Relaxed structures: CsCaF3

In CsCaF3, every Cs atom was replaced by Na or K. Each began in the structure of CsCaF3, and the atoms and the lattice relaxed within its symmetry.

CsCaF3 (Pm-3m), relaxed in r2SCAN (VASP):
{"group": "Pm-3m", "cell": {"a": 4.526}, "sites": [["Ca", "1b", 0.5, 0.5, 0.5], ["Cs", "1a", 0, 0, 0], ["F", "3c", 0, 0.5, 0.5]]}

CsCaF3 (Pm-3m), relaxed in PBE+D3 (ABINIT) (doubtful):
{"group": "Pm-3m", "cell": {"a": 4.553}, "sites": [["Ca", "1b", 0.5, 0.5, 0.5], ["Cs", "1a", 0, 0, 0], ["F", "3c", 0, 0.5, 0.5]]}

CsCaF3 (Pm-3m), relaxed in MS2 (GPAW):
{"group": "Pm-3m", "cell": {"a": 4.535}, "sites": [["Ca", "1b", 0.5, 0.5, 0.5], ["Cs", "1a", 0, 0, 0], ["F", "3c", 0, 0.5, 0.5]]}

CsCaF3 (Pm-3m), relaxed in RPBE (SIESTA):
{"group": "Pm-3m", "cell": {"a": 4.64}, "sites": [["Ca", "1b", 0.5, 0.5, 0.5], ["Cs", "1a", 0, 0, 0], ["F", "3c", 0, 0.5, 0.5]]}

NaCaF3 (Pm-3m), unstable to distortion according to a learned potential, relaxed in r2SCAN (VASP):
{"group": "Pm-3m", "cell": {"a": 4.391}, "sites": [["Ca", "1b", 0.5, 0.5, 0.5], ["F", "3c", 0, 0.5, 0.5], ["Na", "1a", 0, 0, 0]]}

NaCaF3 (Pm-3m), unstable to distortion according to a learned potential, relaxed in PBEsol (Quantum ESPRESSO):
{"group": "Pm-3m", "cell": {"a": 4.371}, "sites": [["Ca", "1b", 0.5, 0.5, 0.5], ["F", "3c", 0, 0.5, 0.5], ["Na", "1a", 0, 0, 0]]}

NaCaF3 (Pm-3m), unstable to distortion according to a learned potential, relaxed in MS2 (GPAW):
{"group": "Pm-3m", "cell": {"a": 4.408}, "sites": [["Ca", "1b", 0.5, 0.5, 0.5], ["F", "3c", 0, 0.5, 0.5], ["Na", "1a", 0, 0, 0]]}

NaCaF3 (Pm-3m), unstable to distortion according to a learned potential, relaxed in RPBE (SIESTA):
{"group": "Pm-3m", "cell": {"a": 4.479}, "sites": [["Ca", "1b", 0.5, 0.5, 0.5], ["F", "3c", 0, 0.5, 0.5], ["Na", "1a", 0, 0, 0]]}

KCaF3 (Pm-3m), unstable to distortion according to a learned potential, relaxed in r2SCAN (VASP):
{"group": "Pm-3m", "cell": {"a": 4.426}, "sites": [["Ca", "1b", 0.5, 0.5, 0.5], ["F", "3c", 0, 0.5, 0.5], ["K", "1a", 0, 0, 0]]}

KCaF3 (Pm-3m), unstable to distortion according to a learned potential, relaxed in PBE+D3 (ABINIT) (doubtful):
{"group": "Pm-3m", "cell": {"a": 4.351}, "sites": [["Ca", "1b", 0.5, 0.5, 0.5], ["F", "3c", 0, 0.5, 0.5], ["K", "1a", 0, 0, 0]]}

KCaF3 (Pm-3m), unstable to distortion according to a learned potential, relaxed in MS2 (GPAW):
{"group": "Pm-3m", "cell": {"a": 4.436}, "sites": [["Ca", "1b", 0.5, 0.5, 0.5], ["F", "3c", 0, 0.5, 0.5], ["K", "1a", 0, 0, 0]]}

KCaF3 (Pm-3m), unstable to distortion according to a learned potential, relaxed in RPBE (SIESTA):
{"group": "Pm-3m", "cell": {"a": 4.53}, "sites": [["Ca", "1b", 0.5, 0.5, 0.5], ["F", "3c", 0, 0.5, 0.5], ["K", "1a", 0, 0, 0]]}
